Relaxed structures: YSc2Ni3

The outermost plane of Sc on both faces of a (110) film of YSc2Ni3 was replaced by Ti or Hf. The film has 24 atoms in its cell. They relaxed, at the in-plane lattice that an earlier step gave it.

A (110) film of YSc2Ni3, about 9 Å thick, relaxed in PBEsol:
24
Lattice="9.5941 0 0 0 4.5122 0 0 0 19.7685" pbc="T T F"
Y 0 2.256 6.267
Sc 3.257 2.256 6.523
Sc 6.337 2.256 6.523
Ni 1.807 0 6.781
Ni 4.797 0 6.844
Ni 7.787 0 6.781
Ni 1.764 2.256 8.544
Ni 7.83 2.256 8.544
Y 0 0 8.746
Ni 4.797 2.256 8.652
Sc 3.242 0 8.828
Sc 6.352 0 8.828
Sc 3.242 2.256 10.941
Sc 6.352 2.256 10.941
Y 0 2.256 11.022
Ni 4.797 0 11.117
Ni 1.764 0 11.224
Ni 7.83 0 11.224
Ni 4.797 2.256 12.925
Ni 1.807 2.256 12.987
Ni 7.787 2.256 12.987
Sc 3.257 0 13.245
Sc 6.337 0 13.245
Y 0 0 13.502

A (110) film of YSc2Ni3, about 9 Å thick, relaxed in r2SCAN:
24
Lattice="9.5941 0 0 0 4.5122 0 0 0 19.7685" pbc="T T F"
Y 0 2.256 6.194
Sc 3.256 2.256 6.477
Sc 6.338 2.256 6.477
Ni 1.814 0 6.733
Ni 7.78 0 6.733
Ni 4.797 0 6.802
Ni 1.774 2.256 8.549
Ni 7.821 2.256 8.549
Ni 4.797 2.256 8.648
Y 0 0 8.719
Sc 3.244 0 8.81
Sc 6.35 0 8.81
Y 0 2.256 11.05
Sc 3.244 2.256 10.958
Sc 6.35 2.256 10.958
Ni 4.797 0 11.121
Ni 1.774 0 11.22
Ni 7.821 0 11.22
Ni 1.814 2.256 13.036
Ni 4.797 2.256 12.967
Ni 7.78 2.256 13.036
Sc 3.256 0 13.291
Sc 6.338 0 13.291
Y 0 0 13.575

A (110) film of YSc2Ni3, about 9 Å thick, with Ti for the outermost Sc, relaxed in PBEsol:
24
Lattice="9.5941 0 0 0 4.5122 0 0 0 20.2362" pbc="T T F"
Y 0 2.256 6.435
Ti 3.308 2.256 6.855
Ti 6.286 2.256 6.855
Ni 2.004 0 6.978
Ni 4.797 0 7.025
Ni 7.59 0 6.978
Ni 1.784 2.256 8.589
Ni 7.81 2.256 8.589
Ni 4.797 2.256 8.696
Y 0 0 8.916
Sc 3.244 0 9.068
Sc 6.35 0 9.068
Sc 3.244 2.256 11.169
Sc 6.35 2.256 11.169
Y 0 2.256 11.32
Ni 4.797 0 11.541
Ni 1.784 0 11.647
Ni 7.81 0 11.647
Ni 4.797 2.256 13.211
Ni 2.004 2.256 13.258
Ni 7.59 2.256 13.258
Ti 3.308 0 13.381
Ti 6.286 0 13.381
Y 0 0 13.801

A (110) film of YSc2Ni3, about 9 Å thick, with Ti for the outermost Sc, relaxed in r2SCAN:
24
Lattice="9.5941 0 0 0 4.5122 0 0 0 20.2362" pbc="T T F"
Y 0 2.256 6.37
Ti 3.31 2.256 6.8
Ti 6.285 2.256 6.8
Ni 2.01 0 6.93
Ni 7.584 0 6.93
Ni 4.797 0 6.977
Ni 1.813 2.256 8.56
Ni 7.781 2.256 8.56
Ni 4.797 2.256 8.66
Y 0 0 8.889
Sc 3.247 0 9.052
Sc 6.347 0 9.052
Sc 3.247 2.256 11.185
Sc 6.347 2.256 11.185
Y 0 2.256 11.348
Ni 4.797 0 11.576
Ni 1.813 0 11.676
Ni 7.781 0 11.676
Ni 2.01 2.256 13.306
Ni 4.797 2.256 13.259
Ni 7.584 2.256 13.306
Ti 3.31 0 13.437
Ti 6.285 0 13.437
Y 0 0 13.867

A (110) film of YSc2Ni3, about 9 Å thick, with Hf for the outermost Sc, relaxed in PBEsol:
24
Lattice="9.5941 0 0 0 4.5122 0 0 0 20.2362" pbc="T T F"
Y 0 2.256 6.445
Hf 3.265 2.256 6.728
Hf 6.329 2.256 6.728
Ni 1.882 0 6.965
Ni 4.797 0 6.98
Ni 7.712 0 6.965
Ni 1.776 2.256 8.689
Ni 4.797 2.256 8.724
Ni 7.818 2.256 8.689
Y 0 0 8.956
Sc 3.246 0 9.056
Sc 6.348 0 9.056
Sc 3.246 2.256 11.181
Sc 6.348 2.256 11.181
Y 0 2.256 11.28
Ni 1.776 0 11.547
Ni 4.797 0 11.513
Ni 7.818 0 11.547
Ni 1.882 2.256 13.271
Ni 4.797 2.256 13.256
Ni 7.712 2.256 13.271
Hf 3.265 0 13.508
Hf 6.329 0 13.508
Y 0 0 13.791

A (110) film of YSc2Ni3, about 9 Å thick, with Hf for the outermost Sc, relaxed in r2SCAN:
24
Lattice="9.5941 0 0 0 4.5122 0 0 0 20.2362" pbc="T T F"
Y 0 2.256 6.374
Hf 3.264 2.256 6.675
Hf 6.331 2.256 6.675
Ni 1.884 0 6.915
Ni 4.797 0 6.931
Ni 7.71 0 6.915
Ni 1.804 2.256 8.672
Ni 4.797 2.256 8.685
Ni 7.79 2.256 8.672
Y 0 0 8.929
Sc 3.251 0 9.04
Sc 6.343 0 9.04
Sc 3.251 2.256 11.197
Sc 6.343 2.256 11.197
Y 0 2.256 11.307
Ni 1.804 0 11.564
Ni 4.797 0 11.552
Ni 7.79 0 11.564
Ni 1.884 2.256 13.321
Ni 4.797 2.256 13.305
Ni 7.71 2.256 13.321
Hf 3.264 0 13.561
Hf 6.331 0 13.561
Y 0 0 13.862
